Relaxed structures: BAs

A uniaxial stress strained BAs along [11-20]. Positive strain is tensile. The atoms and the rest of the lattice relaxed, so that the only stress is the imposed one.

BAs (P63/mmc), +1.5% uniaxial strain along [11-20], relaxed in rev-vdW-DF2 (Quantum ESPRESSO) (doubtful):
{"group": "Cmcm", "cell": {"a": 3.443, "b": 5.85, "c": 7.428}, "sites": [["As", "4c", 0, 0.3352, 0.25], ["B", "4c", 0, 0.0003, 0.25]]}

BAs (P63/mmc), +3% uniaxial strain along [11-20], relaxed in rev-vdW-DF2 (Quantum ESPRESSO) (doubtful):
{"group": "Cmcm", "cell": {"a": 3.494, "b": 5.826, "c": 7.421}, "sites": [["As", "4c", 0, 0.3377, 0.25], ["B", "4c", 0, 0.0013, 0.25]]}

BAs (P63/mmc), +4.5% uniaxial strain along [11-20], relaxed in rev-vdW-DF2 (Quantum ESPRESSO) (doubtful):
{"group": "Cmcm", "cell": {"a": 3.544, "b": 5.803, "c": 7.411}, "sites": [["As", "4c", 0, 0.3386, 0.25], ["B", "4c", 0, 0.0009, 0.25]]}

BAs (P63/mmc), +4.5% uniaxial strain along [11-20], other dimensions held, relaxed in rev-vdW-DF2 (Quantum ESPRESSO) (doubtful):
{"group": "Cmcm", "cell": {"a": 3.544, "b": 5.875, "c": 7.43}, "sites": [["As", "4c", 0, 0.337, 0.25], ["B", "4c", 0, 0.0006, 0.25]]}
